Relaxed structures: InAlN2

Hydrostatic pressure was applied to InAlN2. The atoms and the lattice relaxed at each pressure.

InAlN2 (R-3m), relaxed in r2SCAN-L (VASP):
{"group": "R-3m", "cell": {"a": 3.078, "c": 15.317}, "sites": [["Al", "3a", 0, 0, 0], ["In", "3b", 0, 0, 0.5], ["N", "6c", 0, 0, 0.2616]]}

InAlN2 (R-3m), relaxed in SCAN (VASP):
{"group": "R-3m", "cell": {"a": 3.071, "c": 15.258}, "sites": [["Al", "3a", 0, 0, 0], ["In", "3b", 0, 0, 0.5], ["N", "6c", 0, 0, 0.2612]]}

InAlN2 (R-3m), at 2.5 GPa, relaxed in r2SCAN (VASP):
{"group": "R-3m", "cell": {"a": 3.065, "c": 15.235}, "sites": [["Al", "3a", 0, 0, 0], ["In", "3b", 0, 0, 0.5], ["N", "6c", 0, 0, 0.2612]]}

InAlN2 (R-3m), at 2.5 GPa, relaxed in PBEsol (Quantum ESPRESSO):
{"group": "R-3m", "cell": {"a": 3.062, "c": 15.198}, "sites": [["Al", "3a", 0, 0, 0], ["In", "3b", 0, 0, 0.5], ["N", "6c", 0, 0, 0.2609]]}

InAlN2 (R-3m), at 2.5 GPa, relaxed in r2SCAN-L (VASP):
{"group": "R-3m", "cell": {"a": 3.066, "c": 15.26}, "sites": [["Al", "3a", 0, 0, 0], ["In", "3b", 0, 0, 0.5], ["N", "6c", 0, 0, 0.2616]]}

InAlN2 (R-3m), at 2.5 GPa, relaxed in SCAN (VASP):
{"group": "R-3m", "cell": {"a": 3.059, "c": 15.204}, "sites": [["Al", "3a", 0, 0, 0], ["In", "3b", 0, 0, 0.5], ["N", "6c", 0, 0, 0.2612]]}

InAlN2 (R-3m), at 5 GPa, relaxed in r2SCAN (VASP):
{"group": "R-3m", "cell": {"a": 3.054, "c": 15.184}, "sites": [["Al", "3a", 0, 0, 0], ["In", "3b", 0, 0, 0.5], ["N", "6c", 0, 0, 0.2612]]}

InAlN2 (R-3m), at 5 GPa, relaxed in PBEsol (Quantum ESPRESSO):
{"group": "R-3m", "cell": {"a": 3.051, "c": 15.145}, "sites": [["Al", "3a", 0, 0, 0], ["In", "3b", 0, 0, 0.5], ["N", "6c", 0, 0, 0.2609]]}

InAlN2 (R-3m), at 5 GPa, relaxed in r2SCAN-L (VASP):
{"group": "R-3m", "cell": {"a": 3.055, "c": 15.208}, "sites": [["Al", "3a", 0, 0, 0], ["In", "3b", 0, 0, 0.5], ["N", "6c", 0, 0, 0.2616]]}

InAlN2 (R-3m), at 5 GPa, relaxed in SCAN (VASP):
{"group": "R-3m", "cell": {"a": 3.048, "c": 15.152}, "sites": [["Al", "3a", 0, 0, 0], ["In", "3b", 0, 0, 0.5], ["N", "6c", 0, 0, 0.2613]]}

InAlN2 (R-3m), at 7.5 GPa, relaxed in r2SCAN (VASP):
{"group": "R-3m", "cell": {"a": 3.043, "c": 15.136}, "sites": [["Al", "3a", 0, 0, 0], ["In", "3b", 0, 0, 0.5], ["N", "6c", 0, 0, 0.2612]]}

InAlN2 (R-3m), at 7.5 GPa, relaxed in PBEsol (Quantum ESPRESSO):
{"group": "R-3m", "cell": {"a": 3.04, "c": 15.095}, "sites": [["Al", "3a", 0, 0, 0], ["In", "3b", 0, 0, 0.5], ["N", "6c", 0, 0, 0.261]]}

InAlN2 (R-3m), at 7.5 GPa, relaxed in r2SCAN-L (VASP):
{"group": "R-3m", "cell": {"a": 3.044, "c": 15.157}, "sites": [["Al", "3a", 0, 0, 0], ["In", "3b", 0, 0, 0.5], ["N", "6c", 0, 0, 0.2617]]}

InAlN2 (R-3m), at 7.5 GPa, relaxed in SCAN (VASP):
{"group": "R-3m", "cell": {"a": 3.038, "c": 15.103}, "sites": [["Al", "3a", 0, 0, 0], ["In", "3b", 0, 0, 0.5], ["N", "6c", 0, 0, 0.2613]]}

InAlN2 (R-3m), at 10 GPa, relaxed in r2SCAN (VASP):
{"group": "R-3m", "cell": {"a": 3.034, "c": 15.09}, "sites": [["Al", "3a", 0, 0, 0], ["In", "3b", 0, 0, 0.5], ["N", "6c", 0, 0, 0.2613]]}

InAlN2 (R-3m), at 10 GPa, relaxed in PBEsol (Quantum ESPRESSO):
{"group": "R-3m", "cell": {"a": 3.03, "c": 15.047}, "sites": [["Al", "3a", 0, 0, 0], ["In", "3b", 0, 0, 0.5], ["N", "6c", 0, 0, 0.261]]}

InAlN2 (R-3m), at 10 GPa, relaxed in r2SCAN-L (VASP):
{"group": "R-3m", "cell": {"a": 3.034, "c": 15.11}, "sites": [["Al", "3a", 0, 0, 0], ["In", "3b", 0, 0, 0.5], ["N", "6c", 0, 0, 0.2617]]}

InAlN2 (R-3m), at 10 GPa, relaxed in SCAN (VASP):
{"group": "R-3m", "cell": {"a": 3.028, "c": 15.058}, "sites": [["Al", "3a", 0, 0, 0], ["In", "3b", 0, 0, 0.5], ["N", "6c", 0, 0, 0.2613]]}
